Relaxed structures: CsLaNb2O7

In CsLaNb2O7, every Nb atom was replaced by P, Sb or Bi. Each began in the structure of CsLaNb2O7, and the atoms and the lattice relaxed within its symmetry.

CsLaP2O7 (P4/mmm), unstable to distortion according to a learned potential, relaxed in PBE (VASP):
{"group": "P4/mmm", "cell": {"a": 3.444, "c": 11.862}, "sites": [["Cs", "1b", 0, 0, 0.5], ["La", "1a", 0, 0, 0], ["O", "1c", 0.5, 0.5, 0], ["O", "2h", 0.5, 0.5, 0.3439], ["O", "4i", 0, 0.5, 0.1728], ["P", "2h", 0.5, 0.5, 0.217]]}

CsLaSb2O7 (P4/mmm), unstable to distortion according to a learned potential, relaxed in PBE (VASP):
{"group": "P4/mmm", "cell": {"a": 3.984, "c": 11.405}, "sites": [["Cs", "1b", 0, 0, 0.5], ["La", "1a", 0, 0, 0], ["O", "1c", 0.5, 0.5, 0], ["O", "2h", 0.5, 0.5, 0.3562], ["O", "4i", 0, 0.5, 0.1483], ["Sb", "2h", 0.5, 0.5, 0.1929]]}

CsLaBi2O7 (P4/mmm), relaxed in PBE (VASP):
{"group": "P4/mmm", "cell": {"a": 4.149, "c": 11.668}, "sites": [["Bi", "2h", 0.5, 0.5, 0.1967], ["Cs", "1b", 0, 0, 0.5], ["La", "1a", 0, 0, 0], ["O", "1c", 0.5, 0.5, 0], ["O", "2h", 0.5, 0.5, 0.3668], ["O", "4i", 0, 0.5, 0.1413]]}

CsLaBi2O7 (P4/mmm), held on the lattice of CsLaNb2O7, relaxed in r2SCAN (VASP):
{"group": "P4/mmm", "cell": {"a": 3.9, "c": 11.359}, "sites": [["Bi", "2h", 0.5, 0.5, 0.2118], ["Cs", "1b", 0, 0, 0.5], ["La", "1a", 0, 0, 0], ["O", "1c", 0.5, 0.5, 0], ["O", "2h", 0.5, 0.5, 0.3831], ["O", "4i", 0, 0.5, 0.1517]]}

CsLaBi2O7 (P4/mmm), held on the lattice of CsLaNb2O7, relaxed in PBE (VASP):
{"group": "P4/mmm", "cell": {"a": 3.926, "c": 11.494}, "sites": [["Bi", "2h", 0.5, 0.5, 0.2126], ["Cs", "1b", 0, 0, 0.5], ["La", "1a", 0, 0, 0], ["O", "1c", 0.5, 0.5, 0], ["O", "2h", 0.5, 0.5, 0.3835], ["O", "4i", 0, 0.5, 0.1495]]}
